Crystal record: Zn6As3BrCl2 (P31m)

This crystal was built from Zn2PBr (P3m1; itself made from ZnO by substitution) by replacing 66.7% of the Br by Cl in an ordered pattern, then replacing P by As.

Our DFT code relaxed the cell in PBE+D3(BJ), with our DFT code's soft PAW datasets, plane waves to 420 eV, Gaussian smearing of 0.1 eV. A copy was also relaxed with r2SCAN+D3(BJ) (our DFT code).

Computing times, on virtual CPUs of a shared Intel Xeon (Granite Rapids) server
Method | k-points | One run
PBE+D3(BJ) (our DFT code) | 5×5×5 | 2.3 min on 1 CPU
r2SCAN+D3(BJ) (our DFT code) | 5×5×5 | 64 s on 1 CPU
HSE03 (our DFT code) | 3×3×3 | 1.9 min on 4 CPUs
One run is the wall time to compute the 12-atom cell from scratch, at fixed geometry with those k-points, plus any analysis of its bands, orbitals and charges, which differs between methods.

The formation energy's elemental references include the Br2 molecule.

The crystal is trigonal (P31m). Its primitive cell in extended XYZ format, in Å:
12
Lattice="0 7.1099 0 -6.1574 -3.555 0 0 0 6.6413" pbc="T T T"
As -4.11 -2.367 2.674
As -2.052 1.179 2.674
As -6.152 1.188 2.674
Zn 0 0 2.89
Zn -4.105 0 2.89
Zn -2.052 3.555 2.82
Zn -4.166 -2.335 0.32
Zn -2.052 1.115 0.32
Zn -6.096 1.22 0.32
Cl 0 0 5.856
Cl -4.105 0 5.856
Br -2.052 3.555 5.785

Property | Method and value
Formation energy (eV/atom) | PBE+D3(BJ) gives −0.359, r2SCAN+D3(BJ) gives −0.497
Volume per atom (Å³) | PBE+D3(BJ) gives 24.23, r2SCAN+D3(BJ) gives 23.93

It has no band gap in PBE+D3(BJ). Local-orbital PBE+D4 in the program CP2K has no result, as it failed a test of convergence.